Relaxed structures: ZrN

A uniaxial stress strained ZrN along [110]. Positive strain is tensile. The atoms and the rest of the lattice relaxed, so that the only stress is the imposed one.

ZrN (Fm-3m), relaxed in vdW-DF2 (SIESTA):
{"group": "Fm-3m", "cell": {"a": 4.696}, "sites": [["N", "4a", 0, 0, 0], ["Zr", "4b", 0, 0, 0.5]]}

ZrN (Fm-3m), +0.5% uniaxial strain along [110], relaxed in PBEsol (our DFT code):
{"group": "Immm", "cell": {"a": 3.211, "b": 3.235, "c": 4.55}, "sites": [["N", "2a", 0, 0, 0], ["Zr", "2c", 0, 0, 0.5]]}

ZrN (Fm-3m), +0.5% uniaxial strain along [110], relaxed in r2SCAN (our DFT code):
{"group": "Immm", "cell": {"a": 3.236, "b": 3.259, "c": 4.583}, "sites": [["N", "2a", 0, 0, 0], ["Zr", "2c", 0, 0, 0.5]]}

ZrN (Fm-3m), +0.5% uniaxial strain along [110], relaxed in vdW-DF2 (SIESTA):
{"group": "Immm", "cell": {"a": 3.315, "b": 3.337, "c": 4.693}, "sites": [["N", "2a", 0, 0, 0], ["Zr", "2c", 0, 0, 0.5]]}

ZrN (Fm-3m), +1% uniaxial strain along [110], relaxed in PBEsol (our DFT code):
{"group": "Immm", "cell": {"a": 3.204, "b": 3.251, "c": 4.547}, "sites": [["N", "2a", 0, 0, 0], ["Zr", "2c", 0, 0, 0.5]]}

ZrN (Fm-3m), +1% uniaxial strain along [110], relaxed in r2SCAN (our DFT code):
{"group": "Immm", "cell": {"a": 3.229, "b": 3.275, "c": 4.58}, "sites": [["N", "2a", 0, 0, 0], ["Zr", "2c", 0, 0, 0.5]]}

ZrN (Fm-3m), +1% uniaxial strain along [110], relaxed in vdW-DF2 (SIESTA):
{"group": "Immm", "cell": {"a": 3.308, "b": 3.354, "c": 4.69}, "sites": [["N", "2a", 0, 0, 0], ["Zr", "2c", 0, 0, 0.5]]}

ZrN (Fm-3m), +1.5% uniaxial strain along [110], relaxed in PBEsol (our DFT code):
{"group": "Immm", "cell": {"a": 3.196, "b": 3.267, "c": 4.545}, "sites": [["N", "2a", 0, 0, 0], ["Zr", "2c", 0, 0, 0.5]]}

ZrN (Fm-3m), +1.5% uniaxial strain along [110], relaxed in r2SCAN (our DFT code):
{"group": "Immm", "cell": {"a": 3.222, "b": 3.292, "c": 4.577}, "sites": [["N", "2a", 0, 0, 0], ["Zr", "2c", 0, 0, 0.5]]}

ZrN (Fm-3m), +1.5% uniaxial strain along [110], relaxed in vdW-DF2 (SIESTA):
{"group": "Immm", "cell": {"a": 3.301, "b": 3.37, "c": 4.686}, "sites": [["N", "2a", 0, 0, 0], ["Zr", "2c", 0, 0, 0.5]]}

ZrN (Fm-3m), +1.5% uniaxial strain along [110], other dimensions held, relaxed in PBEsol (our DFT code):
{"group": "Immm", "cell": {"a": 3.219, "b": 3.267, "c": 4.552}, "sites": [["N", "2a", 0, 0, 0], ["Zr", "2c", 0, 0, 0.5]]}

ZrN (Fm-3m), +1.5% uniaxial strain along [110], other dimensions held, relaxed in r2SCAN (our DFT code):
{"group": "Immm", "cell": {"a": 3.243, "b": 3.292, "c": 4.586}, "sites": [["N", "2a", 0, 0, 0], ["Zr", "2c", 0, 0, 0.5]]}

ZrN (Fm-3m), +1.5% uniaxial strain along [110], other dimensions held, relaxed in vdW-DF2 (SIESTA):
{"group": "Immm", "cell": {"a": 3.321, "b": 3.37, "c": 4.696}, "sites": [["N", "2a", 0, 0, 0], ["Zr", "2c", 0, 0, 0.5]]}
